Relaxed structures: HfTaCSi

In HfTaCSi, every Ta atom was replaced by Ti, V, Zr or W. Each began in the structure of HfTaCSi, and the atoms and the lattice relaxed within its symmetry.

HfTaCSi (R3m), unstable to distortion according to a learned potential, relaxed in r2SCAN (VASP):
{"group": "R3m", "cell": {"a": 3.206, "c": 19.81}, "sites": [["C", "3a", 0, 0, 0.2474], ["Hf", "3a", 0, 0, 0.9784], ["Si", "3a", 0, 0, 0.7535], ["Ta", "3a", 0, 0, 0.5207]]}

HfTaCSi (R3m), unstable to distortion according to a learned potential, relaxed in LDA (GPAW):
{"group": "R3m", "cell": {"a": 3.145, "c": 19.841}, "sites": [["C", "3a", 0, 0, 0.2472], ["Hf", "3a", 0, 0, 0.9784], ["Si", "3a", 0, 0, 0.7533], ["Ta", "3a", 0, 0, 0.5211]]}

HfTiCSi (R3m), unstable to distortion according to a learned potential, relaxed in r2SCAN (VASP):
{"group": "R3m", "cell": {"a": 3.183, "c": 19.573}, "sites": [["C", "3a", 0, 0, 0.2462], ["Hf", "3a", 0, 0, 0.9786], ["Si", "3a", 0, 0, 0.7538], ["Ti", "3a", 0, 0, 0.5213]]}

HfVCSi (R3m), spin-polarized, unstable to distortion according to a learned potential, relaxed in r2SCAN (VASP):
{"group": "R3m", "cell": {"a": 3.131, "c": 19.239}, "sites": [["C", "3a", 0, 0, 0.7573], ["Hf", "3a", 0, 0, 0.0228], ["Si", "3a", 0, 0, 0.2422], ["V", "3a", 0, 0, 0.4777]]}

HfZrCSi (R3m), unstable to distortion according to a learned potential, relaxed in r2SCAN (VASP):
{"group": "R3m", "cell": {"a": 3.324, "c": 19.856}, "sites": [["C", "3a", 0, 0, 0.7482], ["Hf", "3a", 0, 0, 0.0195], ["Si", "3a", 0, 0, 0.2511], ["Zr", "3a", 0, 0, 0.4812]]}

HfZrCSi (R3m), unstable to distortion according to a learned potential, relaxed in PBEsol (VASP):
{"group": "R3m", "cell": {"a": 3.28, "c": 19.959}, "sites": [["C", "3a", 0, 0, 0.7484], ["Hf", "3a", 0, 0, 0.02], ["Si", "3a", 0, 0, 0.2509], ["Zr", "3a", 0, 0, 0.4806]]}

HfWCSi (R3m), unstable to distortion according to a learned potential, relaxed in LDA (GPAW):
{"group": "R3m", "cell": {"a": 3.169, "c": 18.943}, "sites": [["C", "3a", 0, 0, 0.2442], ["Hf", "3a", 0, 0, 0.9773], ["Si", "3a", 0, 0, 0.7572], ["W", "3a", 0, 0, 0.5213]]}

HfZrCSi (R3m), held on the lattice of HfTaCSi, relaxed in r2SCAN (VASP):
{"group": "R3m", "cell": {"a": 3.206, "c": 19.807}, "sites": [["C", "3a", 0, 0, 0.7483], ["Hf", "3a", 0, 0, 0.019], ["Si", "3a", 0, 0, 0.2511], ["Zr", "3a", 0, 0, 0.4817]]}

HfZrCSi (R3m), held on the lattice of HfTaCSi, relaxed in PBEsol (VASP):
{"group": "R3m", "cell": {"a": 3.163, "c": 20.003}, "sites": [["C", "3a", 0, 0, 0.2515], ["Hf", "3a", 0, 0, 0.9804], ["Si", "3a", 0, 0, 0.7491], ["Zr", "3a", 0, 0, 0.519]]}
